Relaxed structures from a DFT study of P on N's site in Si3N4 (P31c)

They can include metastable forms and reference structures, such as a clean host or a free molecule. Learned potentials proposed many of the starting structures, and made any amorphous part.

A periodic cell (N95PSi72, charge +3, atomic moments summing to 0.7 μB), relaxed in r2SCAN:
168
Lattice="0 13.4278 0 11.6288 6.7139 0 -3.8763 6.7139 -11.2395" pbc="T T T"
Si -1.377 16.857 -11.223
Si -0.24 19.63 -11.216
N -2.934 8.935 -11.097
N 1.214 15.584 -11.058
N 1.245 11.334 -11.013
N -2.455 13.383 -11.029
N 5.303 13.405 -11.024
N -2.64 18.017 -11.012
N 1.422 20.134 -11.027
N 5.084 22.293 -11.022
P 4.326 17.509 -10.68
N 2.596 17.809 -9.918
N 2.717 9.361 -9.712
N -1.68 11.114 -9.701
N 2.857 13.148 -9.707
N -1.159 16.034 -9.707
N 6.726 19.828 -9.703
N -1.058 19.88 -9.706
N 6.07 24.538 -9.721
Si 1.33 12.32 -9.59
Si 6.117 12.833 -9.598
Si -1.621 12.861 -9.59
N 0.011 13.444 -9.601
N 7.758 13.402 -9.577
Si 0.321 15.143 -9.621
N 6.644 16.015 -9.644
Si -2.555 18.999 -9.589
Si 2.301 19.658 -9.632
Si 4.203 21.921 -9.58
Si 8.085 15.072 -9.489
N 3.904 20.227 -9.531
Si 5.208 19.094 -9.409
N 0.02 8.946 -8.754
N 7.763 22.38 -8.756
N 3.936 15.664 -8.675
Si -0.218 7.264 -8.424
Si 1.579 9.622 -8.433
Si -1.315 9.993 -8.416
Si 3.68 13.955 -8.416
Si -2.296 16.311 -8.425
Si 5.511 16.332 -8.368
Si 2.588 16.67 -8.388
Si 7.547 20.705 -8.421
Si 6.42 23.424 -8.442
N -2.573 8.81 -8.193
N 1.203 11.303 -8.212
N 5.319 13.44 -8.205
N -2.448 13.451 -8.214
N 1.264 15.584 -8.245
N -2.648 17.999 -8.203
N 1.424 20.099 -8.234
N 5.137 22.281 -8.2
N 5.157 18.023 -8.068
N -1.007 7.017 -6.89
N 2.183 9.014 -6.913
N -1.157 10.816 -6.896
N 6.597 10.82 -6.92
N 2.843 13.746 -6.905
N -1.684 15.74 -6.898
N 6.105 15.731 -6.864
N 2.708 17.545 -6.904
N 6.726 20.449 -6.904
Si 2.244 7.283 -6.793
Si 0.314 11.736 -6.785
Si 8.071 11.718 -6.788
N 0.004 13.442 -6.799
N 7.771 13.426 -6.768
Si -1.63 14.011 -6.786
Si 6.133 13.998 -6.773
Si 9.1 14.541 -6.753
Si 1.316 14.566 -6.8
N 3.883 20.142 -6.763
Si 5.203 21.276 -6.785
Si 4.189 18.441 -6.7
N 3.854 11.197 -5.962
N -0.01 17.905 -5.939
N 7.75 17.906 -5.924
Si 5.427 10.548 -5.673
Si -0.215 6.159 -5.616
Si 2.513 10.152 -5.634
Si 3.639 12.88 -5.623
Si -1.355 16.867 -5.624
Si 6.412 16.868 -5.589
Si 1.551 17.259 -5.619
Si 9.325 17.253 -5.619
Si 7.532 19.593 -5.621
N 1.426 6.682 -5.409
N 5.076 8.861 -5.413
N 1.241 11.316 -5.405
N 8.993 11.308 -5.399
N 5.283 13.413 -5.407
N 1.202 15.571 -5.417
N 8.963 15.564 -5.39
N 9.174 20.121 -5.409
N 5.112 18.002 -5.341
N 6.056 11.115 -4.154
N -1.164 2.627 -4.089
N -1.026 6.407 -4.087
N 2.703 9.329 -4.103
N 2.838 13.13 -4.087
N 6.596 16.046 -4.066
N 2.173 17.83 -4.091
N 9.949 17.825 -4.097
N 6.717 19.851 -4.095
Si 2.234 6.132 -3.976
N 3.865 6.706 -3.978
Si 4.164 8.409 -4.007
Si 1.313 12.302 -3.98
Si 9.08 12.31 -3.996
Si 6.096 12.845 -3.993
N -0.005 13.428 -3.979
N 7.743 13.42 -3.96
Si 0.303 15.129 -3.998
Si 8.064 15.136 -3.966
Si 5.198 19.029 -3.953
Si 9.996 19.552 -3.994
N -0.002 8.951 -3.115
N 7.756 8.956 -3.09
N 3.869 15.683 -3.128
Si 6.354 9.953 -2.922
Si -0.228 7.269 -2.811
Si 7.526 7.257 -2.814
Si 1.571 9.603 -2.819
Si 9.334 9.599 -2.806
Si 3.642 14 -2.823
Si 5.439 16.337 -2.812
Si 2.518 16.706 -2.823
Si 10.28 16.705 -2.82
N 1.413 6.734 -2.589
N 5.107 8.795 -2.63
N 1.221 11.29 -2.592
N 8.968 11.299 -2.587
N 5.281 13.464 -2.602
N 1.236 15.546 -2.609
N 9 15.547 -2.591
N 5.085 18.02 -2.574
N 9.156 20.13 -2.609
N 6.397 10.905 -1.475
Si 7.883 11.776 -1.363
N 2.713 4.097 -1.279
N 6.722 7.021 -1.28
N 2.194 9.034 -1.279
N 10.016 8.959 -1.32
N 10.581 13.733 -1.274
N 2.844 13.783 -1.254
N 6.036 15.769 -1.272
N 10.467 17.524 -1.288
Si 4.195 5.019 -1.159
N 3.867 6.717 -1.164
Si 9.989 7.212 -1.2
Si 2.24 7.301 -1.175
Si 5.193 7.826 -1.195
Si 0.319 11.698 -1.17
N 0.003 13.397 -1.167
N 7.721 13.47 -1.197
Si 6.08 14.056 -1.187
Si 1.289 14.533 -1.218
Si 9.072 14.579 -1.165
N -0.043 4.511 -0.321
N 7.751 17.915 -0.32
N 3.855 11.217 -0.215
Si 10.832 9.734 -0.056
Si 5.399 10.533 -0.135
Si 1.59 3.926 -0.003
Si 7.53 6.17 -0.003
Si 11.391 12.909 0
Si 6.398 16.893 -0.003
Si 9.324 17.265 -0.014

A periodic cell (N47PSi36, charge +2), relaxed in r2SCAN:
84
Lattice="3.8763 -6.7139 5.6197 -7.7525 0 5.6197 -3.8763 -6.7139 -5.6197" pbc="T T T"
N -3.861 -6.755 -3.976
N -2.625 -8.846 -2.589
N -6.31 -6.698 -2.596
N -2.578 -4.615 -2.598
N -5.181 -9.249 -1.466
Si -3.723 -8.334 -1.385
N -1.623 -11.188 -1.315
N -8.761 -6.381 -1.273
N -1.024 -6.419 -1.268
N -1.157 -2.607 -1.313
N -3.883 -6.652 -1.203
Si -5.514 -6.108 -1.172
Si -2.535 -5.572 -1.162
N -5.572 -4.395 -1.207
Si -6.198 -9.622 -0.143
Si -2.315 -2.872 -0.055
Si -0.247 -7.257 0.018
Si -7.973 -7.241 0.014
Si -5.233 -3.245 0.035
Si -1.247 -10.255 0.054
N -6.311 -6.747 0.214
N -2.66 -4.557 0.208
P -3.321 -9.167 0.53
N -5.099 -9.074 1.309
N -8.789 -6.992 1.525
N -1.683 -2.314 1.465
N -1.115 -10.893 1.636
Si -10.288 -7.851 1.617
Si -5.44 -7.204 1.611
N -1.026 -6.991 1.554
Si -3.556 -4.943 1.639
N -5.021 -4.061 1.552
Si -1.628 -0.586 1.621
Si 0.363 -11.785 1.68
N -3.853 -6.624 1.719
Si -2.529 -7.709 1.895
N -3.803 -11.188 2.532
N -7.718 -4.489 2.502
N 0.023 -4.467 2.506
Si -1.369 -3.464 2.703
Si -4.067 -12.892 2.812
Si -5.149 -10.195 2.845
Si -7.971 -6.172 2.811
Si -0.191 -6.148 2.827
Si -6.162 -3.814 2.822
Si 1.599 -3.833 2.817
Si -9.071 -3.447 2.788
Si -2.242 -10.524 2.898
N -6.478 -11.282 2.994
N -6.331 -6.776 3.008
N 1.425 -6.726 3.012
N -2.619 -4.604 3.018
N -6.51 -2.135 3.055
N -2.611 -8.833 3.186
N -5.083 -9.309 4.335
N -1.02 -6.395 4.341
N -5.55 -4.427 4.342
Si -6.436 -12.304 4.432
Si -5.506 -6.163 4.443
Si 2.267 -6.206 4.423
Si -2.553 -5.594 4.442
N -3.872 -6.718 4.483
Si -7.426 -1.721 4.457
Si -3.584 -8.417 4.554
N -0.016 -8.935 5.291
N -7.891 -8.965 5.373
N -3.875 -2.23 5.401
Si -6.245 -9.586 5.624
Si -0.218 -7.253 5.62
Si -5.236 -3.304 5.633
N -6.636 -11.277 5.806
N -6.339 -6.794 5.814
N 1.429 -6.728 5.824
N -2.649 -4.564 5.818
N -6.504 -2.146 5.842
N -2.655 -8.84 5.912
N -5.562 -9.044 7.127
N -1.019 -6.999 7.156
Si -3.552 -5.015 7.244
N -5.027 -4.113 7.156
Si -2.545 -7.826 7.302
Si -5.497 -7.311 7.25
N -3.869 -6.711 7.274
N -3.848 -6.736 10.067

A periodic cell (N47PSi36, charge +3, net moment 1 μB), relaxed in HSE06:
84
Lattice="3.8763 -6.7139 5.6197 -7.7525 0 5.6197 -3.8763 -6.7139 -5.6197" pbc="T T T"
N -3.885 -6.739 -3.96
N -2.645 -8.852 -2.582
N -6.326 -6.668 -2.608
N -2.573 -4.617 -2.597
Si -3.753 -8.384 -1.385
N -1.636 -11.168 -1.3
N -1.025 -6.411 -1.275
N -8.768 -6.307 -1.272
N -1.169 -2.599 -1.308
N -3.882 -6.696 -1.178
Si -5.521 -6.114 -1.177
Si -2.537 -5.588 -1.156
N -5.556 -4.398 -1.242
Si -6.267 -9.598 -0.164
Si -0.769 -10.404 -0.068
Si -2.327 -2.872 -0.054
Si -8 -7.213 0.012
Si -0.229 -7.234 0
Si -5.229 -3.259 0.032
N -6.333 -6.736 0.207
N -2.677 -4.562 0.199
P -3.505 -9.276 0.63
N -5.185 -9.046 1.318
N -8.817 -6.964 1.523
N -1.027 -7.023 1.531
N -5.036 -4.096 1.542
N -1.692 -2.315 1.46
N -1.113 -10.816 1.579
Si -10.308 -7.841 1.63
Si -5.468 -7.19 1.609
Si -3.56 -4.968 1.628
Si -1.652 -0.591 1.618
Si 0.323 -11.78 1.735
N -3.849 -6.671 1.694
Si -2.519 -7.749 1.909
N -3.808 -11.131 2.48
N -7.726 -4.479 2.5
N 0.007 -4.471 2.52
Si -1.387 -3.468 2.694
Si -4.077 -12.858 2.791
Si -5.178 -10.165 2.841
Si -7.978 -6.155 2.809
Si -0.214 -6.155 2.823
Si -6.167 -3.812 2.82
Si 1.582 -3.836 2.817
Si -9.064 -3.436 2.803
Si -2.222 -10.497 2.87
N -6.494 -11.257 2.981
N -6.336 -6.754 3.007
N 1.41 -6.713 3.009
N -2.624 -4.623 3.002
N -6.518 -2.128 3.063
N -2.56 -8.823 3.22
N -1.36 -2.526 4.141
N -5.028 -9.315 4.333
N -1.037 -6.404 4.337
N -5.56 -4.414 4.343
Si -6.462 -12.299 4.388
Si 2.235 -6.205 4.425
Si -5.504 -6.147 4.441
Si -2.56 -5.589 4.437
N -3.873 -6.714 4.476
Si -7.441 -1.713 4.462
Si -3.543 -8.401 4.561
N -7.789 -8.91 5.286
N -0.025 -8.94 5.302
N -3.927 -2.199 5.383
Si -6.168 -9.483 5.614
Si -0.238 -7.26 5.618
Si -5.266 -3.289 5.632
N -6.813 -11.193 5.745
N -6.322 -6.78 5.82
N 1.409 -6.733 5.824
N -2.678 -4.541 5.8
N -2.643 -8.842 5.927
N -6.528 -2.127 5.852
N -5.539 -9.029 7.14
N -1.03 -6.978 7.156
Si -3.569 -4.999 7.226
N -5.045 -4.101 7.153
Si -2.547 -7.82 7.311
Si -5.491 -7.286 7.26
N -3.865 -6.695 7.279
N -3.868 -6.72 10.069

A periodic cell (N47PSi36, charge +2), relaxed in HSE06:
84
Lattice="3.8763 -6.7139 5.6197 -7.7525 0 5.6197 -3.8763 -6.7139 -5.6197" pbc="T T T"
N -3.876 -6.749 -3.971
N -2.651 -8.844 -2.579
N -6.328 -6.681 -2.597
N -2.558 -4.613 -2.6
N -5.222 -9.216 -1.474
N -1.604 -11.188 -1.325
Si -3.731 -8.348 -1.341
N -8.794 -6.356 -1.253
N -1.028 -6.407 -1.273
N -1.164 -2.599 -1.309
N -3.89 -6.651 -1.205
Si -5.521 -6.095 -1.177
Si -2.541 -5.573 -1.154
N -5.559 -4.378 -1.247
Si -6.218 -9.593 -0.136
Si -2.324 -2.861 -0.051
Si -0.832 -10.406 -0.038
Si -7.993 -7.229 0.02
Si -0.243 -7.234 0.008
Si -5.232 -3.246 0.02
N -6.33 -6.734 0.207
N -2.672 -4.546 0.202
P -3.4 -9.333 0.545
N -5.147 -9.051 1.32
N -8.812 -6.973 1.529
N -1.041 -7.005 1.532
N -5.032 -4.068 1.537
N -1.685 -2.308 1.463
N -1.11 -10.86 1.603
Si -10.305 -7.853 1.631
Si -5.452 -7.211 1.602
Si -3.562 -4.954 1.633
Si -1.649 -0.584 1.626
Si 0.332 -11.791 1.74
N -3.86 -6.636 1.699
Si -2.554 -7.758 1.828
N -7.721 -4.48 2.496
N 0.009 -4.466 2.529
N -3.831 -11.182 2.572
Si -1.379 -3.45 2.713
Si -4.086 -12.871 2.824
Si -5.164 -10.174 2.832
Si -7.975 -6.16 2.81
Si -0.224 -6.151 2.822
Si -6.163 -3.81 2.814
Si 1.583 -3.826 2.825
Si -9.057 -3.433 2.797
Si -2.261 -10.505 2.855
N -6.494 -11.264 2.987
N -6.336 -6.758 3
N 1.4 -6.722 3.005
N -2.621 -4.606 3.007
N -6.526 -2.13 3.052
N -2.604 -8.819 3.175
N -5.055 -9.3 4.329
N -1.039 -6.399 4.341
N -5.557 -4.414 4.338
Si -6.469 -12.302 4.397
Si -5.508 -6.15 4.432
Si 2.238 -6.212 4.417
Si -2.562 -5.583 4.437
Si -3.557 -8.398 4.537
N -3.877 -6.707 4.476
Si -7.433 -1.716 4.46
N -7.82 -8.919 5.314
N -0.021 -8.927 5.297
N -3.898 -2.212 5.403
Si -6.191 -9.494 5.609
Si -0.237 -7.248 5.625
Si -5.246 -3.292 5.631
N -6.82 -11.198 5.752
N -6.331 -6.781 5.812
N 1.413 -6.731 5.824
N -2.672 -4.542 5.806
N -6.513 -2.133 5.845
N -2.646 -8.828 5.907
N -5.544 -9.031 7.133
N -1.03 -6.985 7.165
Si -3.566 -4.997 7.232
N -5.047 -4.104 7.154
Si -2.551 -7.818 7.3
Si -5.498 -7.287 7.252
N -3.872 -6.695 7.276
N -3.871 -6.732 10.066

A periodic cell (N47PSi36, charge +1, net moment 1 μB), relaxed in HSE06:
84
Lattice="3.8763 -6.7139 5.6197 -7.7525 0 5.6197 -3.8763 -6.7139 -5.6197" pbc="T T T"
N -3.867 -6.759 -3.977
N -2.666 -8.856 -2.631
N -6.328 -6.662 -2.607
N -2.573 -4.626 -2.59
N -1.561 -11.203 -1.352
N -5.19 -9.257 -1.41
Si -3.739 -8.339 -1.406
N -8.77 -6.371 -1.28
N -1.042 -6.44 -1.262
N -1.167 -2.616 -1.292
N -3.906 -6.659 -1.203
Si -5.537 -6.098 -1.167
Si -2.549 -5.587 -1.154
N -5.581 -4.381 -1.239
Si -1.13 -10.232 -0.002
Si -6.217 -9.579 -0.045
Si -0.227 -7.267 0.019
Si -7.982 -7.246 -0.004
Si -5.237 -3.251 0.023
Si -2.323 -2.878 -0.029
N -6.334 -6.736 0.213
N -2.684 -4.565 0.213
P -2.983 -9.186 0.375
N -5.504 -9.023 1.482
N -8.793 -7.001 1.521
N -5.04 -4.077 1.539
N -1.697 -2.315 1.493
N -1.097 -10.891 1.607
Si -10.296 -7.857 1.598
Si -5.511 -7.273 1.639
N -1.026 -6.986 1.551
Si -3.582 -4.982 1.64
Si -1.641 -0.579 1.625
Si 0.361 -11.789 1.687
N -3.896 -6.668 1.702
Si -2.543 -7.717 1.872
N -3.846 -11.149 2.497
N -7.738 -4.49 2.51
N 0.009 -4.466 2.54
Si -1.387 -3.461 2.748
Si -4.091 -12.847 2.801
Si -5.217 -10.144 2.808
Si -7.987 -6.171 2.821
Si -0.205 -6.148 2.834
Si -6.175 -3.829 2.816
Si 1.596 -3.839 2.811
Si -9.075 -3.445 2.807
Si -2.265 -10.522 2.851
N -6.486 -11.307 3.007
N -6.348 -6.72 3.031
N 1.414 -6.728 3.016
N -2.628 -4.627 3.01
N -6.534 -2.146 3.041
N -2.607 -8.829 3.165
N -5.044 -9.331 4.346
N -1.035 -6.402 4.346
N -5.555 -4.417 4.337
Si -6.443 -12.309 4.43
Si 2.271 -6.206 4.419
Si -5.513 -6.148 4.448
Si -3.572 -8.419 4.533
N -3.879 -6.719 4.48
Si -2.567 -5.587 4.454
Si -7.433 -1.728 4.452
N -7.768 -8.955 5.337
N -0.017 -8.939 5.304
N -3.905 -2.22 5.326
Si -6.176 -9.592 5.629
Si -0.229 -7.256 5.623
Si -5.228 -3.291 5.612
N -6.633 -11.277 5.811
N -6.334 -6.758 5.834
N 1.423 -6.738 5.818
N -2.674 -4.552 5.82
N -6.508 -2.146 5.827
N -2.643 -8.828 5.9
N -5.543 -9.04 7.146
N -5.035 -4.102 7.141
N -1.027 -6.993 7.156
Si -2.551 -7.823 7.297
Si -5.499 -7.302 7.255
N -3.873 -6.706 7.278
Si -3.559 -5.006 7.251
N -3.851 -6.748 10.074

A periodic cell (N47PSi36), relaxed in HSE06:
84
Lattice="3.8763 -6.7139 5.6197 -7.7525 0 5.6197 -3.8763 -6.7139 -5.6197" pbc="T T T"
N -3.863 -6.742 -3.987
N -2.675 -8.853 -2.647
N -6.327 -6.657 -2.612
N -2.571 -4.621 -2.591
N -1.536 -11.18 -1.36
N -5.204 -9.222 -1.415
Si -3.692 -8.356 -1.352
N -8.778 -6.4 -1.278
N -1.035 -6.434 -1.265
N -5.567 -4.378 -1.256
N -1.162 -2.616 -1.291
N -3.897 -6.661 -1.211
Si -5.525 -6.1 -1.174
Si -2.548 -5.589 -1.159
Si -1.179 -10.139 -0.015
Si -6.214 -9.569 -0.034
Si -7.977 -7.254 -0.005
Si -0.223 -7.275 0.016
Si -5.23 -3.253 0.01
Si -2.317 -2.878 -0.026
N -6.331 -6.734 0.208
N -2.68 -4.566 0.211
P -3.056 -9.297 0.396
N -5.638 -9.016 1.54
N -8.784 -7.008 1.523
N -1.022 -6.989 1.544
N -5.034 -4.079 1.532
N -1.69 -2.307 1.488
N -1.084 -10.865 1.587
Si -10.3 -7.85 1.598
Si -5.52 -7.285 1.645
Si -3.577 -5.002 1.636
Si -1.634 -0.569 1.625
Si 0.364 -11.769 1.671
N -3.895 -6.688 1.69
Si -2.543 -7.776 1.791
N -7.737 -4.484 2.505
N 0.007 -4.459 2.548
N -3.864 -11.156 2.558
Si -4.093 -12.844 2.815
Si -2.273 -10.511 2.826
Si -5.232 -10.137 2.815
Si -7.984 -6.167 2.82
Si -0.211 -6.146 2.827
Si -6.171 -3.828 2.809
Si 1.597 -3.829 2.811
Si -9.074 -3.441 2.806
Si -1.386 -3.44 2.762
N -6.488 -11.317 3.017
N -6.341 -6.692 3.033
N 1.417 -6.713 3.018
N -2.625 -4.622 3.005
N -6.535 -2.144 3.034
N -2.58 -8.816 3.162
N -5.027 -9.318 4.349
N -1.029 -6.395 4.348
N -5.555 -4.408 4.334
Si -6.435 -12.31 4.44
Si 2.275 -6.176 4.42
Si -7.432 -1.721 4.448
Si -3.553 -8.41 4.513
N -3.874 -6.71 4.479
Si -5.507 -6.14 4.451
Si -2.561 -5.581 4.45
N -7.721 -8.953 5.322
N -0.009 -8.933 5.307
N -3.908 -2.222 5.304
Si -6.151 -9.598 5.628
Si -0.222 -7.248 5.623
Si -5.226 -3.282 5.608
N -6.566 -11.287 5.825
N -6.33 -6.741 5.838
N 1.428 -6.726 5.816
N -2.671 -4.549 5.818
N -6.507 -2.138 5.82
N -2.634 -8.824 5.894
N -5.035 -4.097 7.135
N -5.534 -9.03 7.151
N -1.022 -6.991 7.157
Si -2.548 -7.819 7.29
Si -5.498 -7.292 7.256
N -3.87 -6.701 7.276
Si -3.555 -4.998 7.253
N -3.853 -6.743 10.074

A periodic cell (N47PSi36, charge -1, net moment 1 μB), relaxed in HSE06:
84
Lattice="3.8763 -6.7139 5.6197 -7.7525 0 5.6197 -3.8763 -6.7139 -5.6197" pbc="T T T"
N -3.797 -6.707 -4.049
N -2.587 -8.849 -2.674
N -6.342 -6.629 -2.592
N -2.575 -4.598 -2.611
Si -3.863 -8.28 -1.609
N -1.543 -11.194 -1.352
N -8.775 -6.392 -1.291
N -1.034 -6.412 -1.278
N -5.609 -4.336 -1.275
N -1.158 -2.614 -1.305
N -3.924 -6.591 -1.204
Si -5.542 -6.051 -1.172
Si -2.559 -5.579 -1.181
Si -1.227 -10.102 -0.038
Si -6.23 -9.607 -0.02
Si -7.967 -7.251 -0.023
Si -0.238 -7.269 0.009
Si -5.236 -3.233 -0.009
Si -2.327 -2.879 -0.046
P -3.071 -9.158 0.246
N -6.335 -6.713 0.207
N -2.687 -4.564 0.191
N -5.666 -9.015 1.539
N -8.756 -6.996 1.504
N -1.018 -6.978 1.547
N -5.034 -4.067 1.514
N -1.723 -2.375 1.476
Si 0.365 -11.742 1.639
N -1.093 -10.835 1.558
Si -10.263 -7.842 1.577
Si -5.53 -7.285 1.632
Si -3.584 -5.006 1.612
Si -2.555 -7.762 1.74
N -3.916 -6.682 1.683
Si -1.524 -0.669 1.778
N -3.879 -11.143 2.514
N -7.733 -4.477 2.49
N 0.017 -4.466 2.549
Si -4.092 -12.831 2.8
Si -2.292 -10.492 2.782
Si -5.243 -10.132 2.799
Si -7.979 -6.16 2.809
Si -0.201 -6.149 2.839
Si -6.167 -3.826 2.796
Si 1.604 -3.823 2.816
Si -1.405 -3.484 2.757
Si -9.072 -3.435 2.791
N -6.495 -11.317 3.01
N -6.34 -6.689 3.029
N 1.423 -6.725 3.041
N -2.628 -4.678 2.988
N -6.533 -2.143 3.018
N -2.601 -8.801 3.115
N -1.377 -2.623 4.229
N -5.029 -9.314 4.331
N -5.554 -4.408 4.324
Si -6.433 -12.305 4.437
N -1.005 -6.39 4.371
Si -5.508 -6.141 4.449
Si -7.429 -1.716 4.435
Si -3.555 -8.409 4.485
N -3.878 -6.716 4.476
Si 2.276 -6.193 4.469
Si -2.554 -5.601 4.452
N -7.724 -8.945 5.308
N -0.014 -8.926 5.283
N -3.913 -2.227 5.312
Si -6.156 -9.584 5.611
Si -0.17 -7.242 5.646
Si -5.23 -3.288 5.606
N -6.539 -11.268 5.81
N -6.336 -6.737 5.837
N -2.699 -4.579 5.825
N -6.502 -2.136 5.8
N -2.642 -8.814 5.874
N 1.486 -6.778 5.881
N -5.535 -9.023 7.138
N -5.047 -4.12 7.125
N -1.021 -6.995 7.156
Si -2.548 -7.818 7.275
Si -5.507 -7.289 7.263
N -3.877 -6.712 7.276
Si -3.572 -5.014 7.257
N -3.842 -6.741 10.056

A periodic cell (N47PSi36, charge -2), relaxed in HSE06:
84
Lattice="3.8763 -6.7139 5.6197 -7.7525 0 5.6197 -3.8763 -6.7139 -5.6197" pbc="T T T"
N -3.746 -6.693 -4.084
Si -5.254 -7.517 -3.601
N -2.534 -8.841 -2.661
N -6.345 -6.607 -2.561
N -2.573 -4.593 -2.606
Si -3.977 -8.24 -1.76
N -1.541 -11.198 -1.334
N -8.769 -6.392 -1.284
N -1.028 -6.402 -1.269
N -5.632 -4.316 -1.265
N -1.154 -2.618 -1.289
N -3.933 -6.566 -1.175
Si -2.566 -5.583 -1.176
Si -5.544 -6.026 -1.149
Si -1.254 -10.088 -0.028
Si -6.227 -9.638 0.004
Si -7.951 -7.253 -0.021
Si -0.252 -7.276 0.021
Si -5.241 -3.224 -0.001
Si -2.344 -2.872 -0.037
P -3.063 -9.073 0.183
N -6.329 -6.706 0.226
N -2.696 -4.564 0.19
N -8.723 -6.996 1.508
N -5.032 -4.062 1.523
N -1.782 -2.428 1.497
Si 0.37 -11.741 1.637
N -1.087 -10.824 1.565
N -5.678 -9.021 1.558
Si -10.229 -7.838 1.588
Si -5.527 -7.293 1.642
N -1.011 -6.974 1.567
Si -3.585 -5.013 1.613
Si -2.553 -7.763 1.734
N -3.921 -6.684 1.7
N -3.884 -11.141 2.507
N -7.727 -4.475 2.502
N 0.027 -4.469 2.555
Si -4.079 -12.833 2.8
Si -2.297 -10.487 2.776
Si -5.245 -10.137 2.809
Si -7.971 -6.16 2.821
Si -6.163 -3.824 2.809
Si 1.609 -3.811 2.839
Si -1.416 -3.519 2.775
Si -9.069 -3.435 2.806
Si -0.192 -6.149 2.86
N -6.497 -11.321 3.022
N -6.335 -6.691 3.044
N -2.632 -4.717 2.995
N -6.531 -2.144 3.031
N -2.608 -8.798 3.116
N 1.43 -6.726 3.054
N -5.028 -9.317 4.339
N -5.551 -4.412 4.336
N -1.359 -2.731 4.284
N -1 -6.393 4.39
Si -6.43 -12.309 4.45
Si -3.554 -8.414 4.491
N -3.881 -6.724 4.494
Si 2.269 -6.203 4.512
Si -5.508 -6.147 4.464
Si -2.55 -5.617 4.468
Si -7.429 -1.712 4.45
N -7.722 -8.949 5.321
N -0.027 -8.923 5.275
N -3.903 -2.235 5.326
Si -6.155 -9.584 5.621
Si -5.225 -3.292 5.621
Si -0.131 -7.235 5.667
N -6.52 -11.263 5.817
N -6.341 -6.744 5.848
N -2.718 -4.602 5.846
N -6.49 -2.135 5.806
N -2.652 -8.816 5.888
N 1.502 -6.798 5.902
N -5.532 -9.025 7.149
N -5.05 -4.129 7.138
N -1.018 -7.001 7.167
Si -2.544 -7.818 7.286
Si -5.511 -7.291 7.278
N -3.879 -6.721 7.289
Si -3.582 -5.025 7.278
N -3.838 -6.741 10.053

A periodic cell (N47PSi36, charge -3, net moment 1 μB), relaxed in HSE06:
84
Lattice="3.8763 -6.7139 5.6197 -7.7525 0 5.6197 -3.8763 -6.7139 -5.6197" pbc="T T T"
N -3.85 -6.732 -3.996
N -2.621 -8.808 -2.558
N -6.341 -6.639 -2.631
N -2.565 -4.614 -2.595
N -5.271 -9.037 -1.468
N -1.471 -11.134 -1.309
N -8.795 -6.463 -1.27
N -0.989 -6.375 -1.289
N -5.571 -4.376 -1.261
N -1.136 -2.629 -1.287
N -3.894 -6.646 -1.245
Si -5.509 -6.115 -1.19
Si -2.54 -5.609 -1.167
Si -3.548 -8.385 -1.074
Si -6.074 -9.625 -0.008
Si -7.956 -7.302 0.003
Si -0.294 -7.299 0.03
Si -5.216 -3.265 0
Si -2.3 -2.889 -0.02
Si -1.44 -9.939 0.115
N -6.335 -6.72 0.204
N -2.661 -4.571 0.203
P -3.635 -10.048 0.331
Si -2.539 -8.029 1.324
N -8.765 -7.008 1.529
N -5.003 -4.088 1.532
N -1.67 -2.3 1.475
N -1.086 -10.862 1.606
N -5.775 -8.996 1.647
Si -5.504 -7.285 1.635
N -1.015 -6.946 1.551
N -3.878 -6.753 1.612
Si -3.54 -5.074 1.624
Si -1.617 -0.565 1.635
Si 0.357 -11.746 1.655
Si -10.288 -7.849 1.66
N -7.721 -4.458 2.47
N 0.011 -4.409 2.631
N -3.907 -11.174 2.667
Si -4.113 -12.862 2.835
Si -2.296 -10.5 2.803
Si -7.961 -6.143 2.803
Si -0.232 -6.122 2.819
Si -6.146 -3.832 2.808
Si -9.072 -3.44 2.8
Si -1.379 -3.37 2.818
Si -5.268 -10.121 2.864
Si 1.612 -3.786 2.905
N -6.492 -11.347 3.031
N -2.632 -8.822 3.01
N 1.424 -6.668 3.032
N -6.315 -6.635 3.013
N -2.613 -4.609 3.002
N -6.526 -2.141 3.018
N -5.033 -9.3 4.377
Si -3.529 -8.402 4.403
N -3.882 -6.709 4.448
N -1.034 -6.403 4.357
Si 2.289 -6.111 4.438
Si -2.568 -5.591 4.434
N -5.562 -4.396 4.354
Si -6.432 -12.32 4.466
Si -5.514 -6.139 4.46
Si -7.408 -1.721 4.459
N -7.748 -8.971 5.318
N 0.009 -8.934 5.31
N -3.855 -2.261 5.341
Si -6.191 -9.595 5.633
Si -0.21 -7.239 5.619
Si -5.187 -3.283 5.643
N -2.616 -8.809 5.832
N -6.343 -6.755 5.827
N 1.441 -6.726 5.818
N -2.752 -4.584 5.81
N -6.481 -2.127 5.843
N -6.489 -11.304 5.851
N -5.561 -9.021 7.167
N -1.027 -6.999 7.154
N -5.056 -4.097 7.179
Si -2.561 -7.825 7.254
Si -5.53 -7.28 7.258
N -3.886 -6.713 7.274
Si -3.581 -5.003 7.268
N -3.852 -6.749 10.082
